Relaxed structures: CaCuBi

Films of CaCuBi with (110) faces were cut to different thicknesses. Each has the bulk's composition, and bare surfaces. The in-plane lattice was held at the bulk's, and all atoms relaxed.

The (110) surface of CaCuBi (F-43m), 4.7 Å film, relaxed in PBEsol:
6
Lattice="6.5777 0 0 0 4.6512 0 0 0 15.327" pbc="T T F"
Ca 3.239 2.326 6.385
Bi 6.485 2.326 6.562
Cu 5.076 0 6.687
Cu 1.787 2.326 8.64
Bi 3.196 0 8.765
Ca 6.528 0 8.942

The (110) surface of CaCuBi (F-43m), 7.0 Å film, relaxed in PBEsol:
9
Lattice="6.5777 0 0 0 4.6512 0 0 0 17.6539" pbc="T T F"
Cu 5.506 0 6.098
Bi 0.023 2.326 6.297
Ca 3.342 2.326 6.641
Bi 2.838 0 8.827
Ca 6.092 0 8.827
Cu 1.284 2.326 8.827
Ca 3.342 2.326 11.013
Bi 0.023 2.326 11.357
Cu 5.506 0 11.556

The (110) surface of CaCuBi (F-43m), 9.3 Å film, relaxed in PBEsol:
12
Lattice="6.5777 0 0 0 4.6512 0 0 0 19.9809" pbc="T T F"
Bi 6.544 2.326 6.41
Ca 3.274 2.326 6.458
Cu 5.159 0 6.627
Bi 3.221 0 8.722
Cu 1.581 2.326 8.73
Ca 6.532 0 8.936
Ca 3.243 2.326 11.045
Cu 4.87 0 11.251
Bi 6.51 2.326 11.259
Cu 1.87 2.326 13.354
Ca 6.563 0 13.523
Bi 3.255 0 13.571

The (110) surface of CaCuBi (F-43m), 11.6 Å film, relaxed in PBEsol:
15
Lattice="6.5777 0 0 0 4.6512 0 0 0 22.3079" pbc="T T F"
Bi 0.002 2.326 6.369
Ca 3.304 2.326 6.495
Cu 5.194 0 6.584
Bi 3.228 0 8.774
Cu 1.582 2.326 8.772
Ca 6.542 0 8.877
Cu 4.856 0 11.154
Ca 3.198 2.326 11.154
Bi 6.508 2.326 11.154
Ca 6.542 0 13.431
Bi 3.228 0 13.534
Cu 1.582 2.326 13.536
Cu 5.194 0 15.724
Ca 3.304 2.326 15.813
Bi 0.002 2.326 15.939
